Relaxed structures: GeSi2

Hydrostatic pressure was applied to GeSi2. The atoms and the lattice relaxed at each pressure.

GeSi2 (Imm2), relaxed in PBEsol (GPAW):
{"group": "Imm2", "cell": {"a": 3.907, "b": 11.7, "c": 5.511}, "sites": [["Ge", "4d", 0, 0.1662, 0.5001], ["Si", "2a", 0, 0, 0.2425], ["Si", "2b", 0, 0.5, 0.5002], ["Si", "4d", 0, 0.3359, 0.2535]]}

GeSi2 (Imm2), relaxed in AM05 (VASP):
{"group": "Imm2", "cell": {"a": 3.908, "b": 11.705, "c": 5.513}, "sites": [["Ge", "4d", 0, 0.3338, 0.5001], ["Si", "2a", 0, 0, 0.5002], ["Si", "2b", 0, 0.5, 0.2422], ["Si", "4d", 0, 0.164, 0.2537]]}

GeSi2 (Imm2), at 0.5 GPa, relaxed in PBEsol (GPAW):
{"group": "Imm2", "cell": {"a": 3.899, "b": 11.678, "c": 5.5}, "sites": [["Ge", "4d", 0, 0.3338, 0.5001], ["Si", "2a", 0, 0, 0.5002], ["Si", "2b", 0, 0.5, 0.2425], ["Si", "4d", 0, 0.1641, 0.2535]]}

GeSi2 (Imm2), at 0.5 GPa, relaxed in r2SCAN (VASP):
{"group": "Imm2", "cell": {"a": 3.892, "b": 11.661, "c": 5.493}, "sites": [["Ge", "4d", 0, 0.3337, 0.4999], ["Si", "2a", 0, 0, 0.4999], ["Si", "2b", 0, 0.5, 0.7567], ["Si", "4d", 0, 0.1644, 0.7468]]}

GeSi2 (Imm2), at 0.5 GPa, relaxed in LDA (CP2K):
{"group": "Imm2", "cell": {"a": 3.852, "b": 11.538, "c": 5.434}, "sites": [["Ge", "4d", 0, 0.1663, 0.5002], ["Si", "2a", 0, 0, 0.244], ["Si", "2b", 0, 0.5, 0.5], ["Si", "4d", 0, 0.3354, 0.2528]]}

GeSi2 (Imm2), at 1 GPa, relaxed in PBEsol (GPAW):
{"group": "Imm2", "cell": {"a": 3.892, "b": 11.656, "c": 5.49}, "sites": [["Ge", "4d", 0, 0.3338, 0.5001], ["Si", "2a", 0, 0, 0.5003], ["Si", "2b", 0, 0.5, 0.2425], ["Si", "4d", 0, 0.1641, 0.2535]]}

GeSi2 (Imm2), at 1 GPa, relaxed in r2SCAN (VASP):
{"group": "Imm2", "cell": {"a": 3.885, "b": 11.64, "c": 5.483}, "sites": [["Ge", "4d", 0, 0.3337, 0.5001], ["Si", "2a", 0, 0, 0.5001], ["Si", "2b", 0, 0.5, 0.2433], ["Si", "4d", 0, 0.1644, 0.2532]]}

GeSi2 (Imm2), at 1 GPa, relaxed in LDA (CP2K):
{"group": "Imm2", "cell": {"a": 3.845, "b": 11.517, "c": 5.424}, "sites": [["Ge", "4d", 0, 0.3337, 0.5002], ["Si", "2a", 0, 0, 0.5001], ["Si", "2b", 0, 0.5, 0.244], ["Si", "4d", 0, 0.1646, 0.2528]]}

GeSi2 (Imm2), at 2 GPa, relaxed in PBEsol (GPAW):
{"group": "Imm2", "cell": {"a": 3.878, "b": 11.614, "c": 5.47}, "sites": [["Ge", "4d", 0, 0.3338, 0.5001], ["Si", "2a", 0, 0, 0.5003], ["Si", "2b", 0, 0.5, 0.2426], ["Si", "4d", 0, 0.1641, 0.2535]]}

GeSi2 (Imm2), at 2 GPa, relaxed in AM05 (VASP):
{"group": "Imm2", "cell": {"a": 3.879, "b": 11.617, "c": 5.472}, "sites": [["Ge", "4d", 0, 0.3338, 0.4999], ["Si", "2a", 0, 0, 0.4997], ["Si", "2b", 0, 0.5, 0.7578], ["Si", "4d", 0, 0.164, 0.7463]]}

GeSi2 (Imm2), at 2 GPa, relaxed in r2SCAN (VASP):
{"group": "Imm2", "cell": {"a": 3.871, "b": 11.599, "c": 5.464}, "sites": [["Ge", "4d", 0, 0.3337, 0.5001], ["Si", "2a", 0, 0, 0.5002], ["Si", "2b", 0, 0.5, 0.2434], ["Si", "4d", 0, 0.1644, 0.2531]]}

GeSi2 (Imm2), at 2 GPa, relaxed in LDA (CP2K):
{"group": "Imm2", "cell": {"a": 3.832, "b": 11.477, "c": 5.405}, "sites": [["Ge", "4d", 0, 0.1663, 0.5002], ["Si", "2a", 0, 0, 0.244], ["Si", "2b", 0, 0.5, 0.5001], ["Si", "4d", 0, 0.3353, 0.2527]]}
